Relaxed structures: ScAlN2

Hydrostatic pressure was applied to ScAlN2. The atoms and the lattice relaxed at each pressure.

ScAlN2 (P3m1), at 5 GPa, relaxed in PBEsol (our DFT code):
{"group": "P3m1", "cell": {"a": 3.318, "c": 4.972}, "sites": [["Al", "1a", 0, 0, 0.4957], ["N", "1a", 0, 0, 0.8717], ["N", "1c", "2/3", "1/3", 0.4102], ["Sc", "1c", "2/3", "1/3", 0.9824]]}

ScAlN2 (P3m1), at 5 GPa, relaxed in r2SCAN (our DFT code):
{"group": "P3m1", "cell": {"a": 3.3, "c": 5.091}, "sites": [["Al", "1a", 0, 0, 0.4999], ["N", "1a", 0, 0, 0.8656], ["N", "1c", "2/3", "1/3", 0.4071], ["Sc", "1c", "2/3", "1/3", 0.9874]]}

ScAlN2 (P3m1), at 10 GPa, relaxed in PBEsol (our DFT code):
{"group": "P3m1", "cell": {"a": 3.46, "c": 4.262}, "sites": [["Al", "1a", 0, 0, 0.4402], ["N", "1a", 0, 0, 0.9398], ["N", "1c", "2/3", "1/3", 0.44], ["Sc", "1c", "2/3", "1/3", 0.9401]]}

ScAlN2 (P3m1), at 10 GPa, relaxed in PBE (SIESTA):
{"group": "P3m1", "cell": {"a": 3.49, "c": 4.304}, "sites": [["Al", "1a", 0, 0, 0.4403], ["N", "1a", 0, 0, 0.9396], ["N", "1c", "2/3", "1/3", 0.4399], ["Sc", "1c", "2/3", "1/3", 0.9402]]}

ScAlN2 (P3m1), at 15 GPa, relaxed in PBEsol (our DFT code):
{"group": "P3m1", "cell": {"a": 3.435, "c": 4.232}, "sites": [["Al", "1a", 0, 0, 0.44], ["N", "1a", 0, 0, 0.9398], ["N", "1c", "2/3", "1/3", 0.4401], ["Sc", "1c", "2/3", "1/3", 0.9402]]}

ScAlN2 (started in P3m1), at 15 GPa, relaxed in r2SCAN (our DFT code):
{"group": "P-6m2", "cell": {"a": 3.445, "c": 4.249}, "sites": [["Al", "1a", 0, 0, 0], ["N", "1b", 0, 0, 0.5], ["N", "1e", "2/3", "1/3", 0], ["Sc", "1f", "2/3", "1/3", 0.5]]}

ScAlN2 (P3m1), at 15 GPa, relaxed in PBE (SIESTA):
{"group": "P3m1", "cell": {"a": 3.463, "c": 4.271}, "sites": [["Al", "1a", 0, 0, 0.4399], ["N", "1a", 0, 0, 0.9402], ["N", "1c", "2/3", "1/3", 0.44], ["Sc", "1c", "2/3", "1/3", 0.9399]]}

ScAlN2 (started in P3m1), at 20 GPa, relaxed in PBEsol (our DFT code):
{"group": "P-6m2", "cell": {"a": 3.412, "c": 4.205}, "sites": [["Al", "1a", 0, 0, 0], ["N", "1b", 0, 0, 0.5], ["N", "1e", "2/3", "1/3", 0], ["Sc", "1f", "2/3", "1/3", 0.5]]}

ScAlN2 (started in P3m1), at 20 GPa, relaxed in PBE (Quantum ESPRESSO):
{"group": "P-6m2", "cell": {"a": 3.433, "c": 4.241}, "sites": [["Al", "1a", 0, 0, 0], ["N", "1b", 0, 0, 0.5], ["N", "1e", "2/3", "1/3", 0], ["Sc", "1f", "2/3", "1/3", 0.5]]}

ScAlN2 (started in P3m1), at 20 GPa, relaxed in r2SCAN (our DFT code):
{"group": "P-6m2", "cell": {"a": 3.422, "c": 4.222}, "sites": [["Al", "1a", 0, 0, 0], ["N", "1b", 0, 0, 0.5], ["N", "1e", "2/3", "1/3", 0], ["Sc", "1f", "2/3", "1/3", 0.5]]}
